Crystal record: Sn7S2Se5 (R-3m)

This crystal was built from Ge7S2Se5 (R-3m; itself made from GeSe by substitution) by replacing Ge by Sn.

The geometry is from PBE (VASP, 500 eV cutoff) under symmetry constraints. Values from the machine-learned potential MACE-MPA-0 follow a separate relaxation.

Computing times, on virtual CPUs of a shared server
Method | k-points | One run
PBE (VASP) | 8×8×8 | 3.1 min on 16 CPUs
MACE-MPA-0 | n/a | 1.4 s on 1 CPU
One run is the wall time to compute the 14-atom cell from scratch, at fixed geometry with those k-points, plus any analysis of its bands, orbitals and charges, which differs between methods.

The formation energy's elemental references include the S8 molecule.

The crystal is trigonal (R-3m). Its primitive cell in fractional coordinates:
a, b, c = 4.243, 4.243, 24.345 Å; α, β, γ = 95°, 95°, 60°
S 0.7135 0.7135 0.1406
S 0.2865 0.2865 0.8594
Sn 0.7847 0.7847 0.354
Sn 0.0693 0.0693 0.2078
Sn 0.3577 0.3577 0.0732
Sn 0.6423 0.6423 0.9268
Sn 0.9307 0.9307 0.7922
Sn 0.2153 0.2153 0.646
Sn 0.5 0.5 0.5
Se 0.427 0.427 0.2809
Se 0 0 0
Se 0.573 0.573 0.7191
Se 0.8577 0.8577 0.573
Se 0.1423 0.1423 0.427

Property | PBE | MACE-MPA-0
Formation energy (eV/atom) | −0.423 | −0.425
Volume per atom (Å³) | 26.97 | 26.93
Bulk modulus (GPa) | n/a | 50

It has no band gap in PBE.

At 0 K, MACE-MPA-0 finds it unstable, with imaginary vibration in a supercell of 56 atoms (down to 34i cm⁻¹).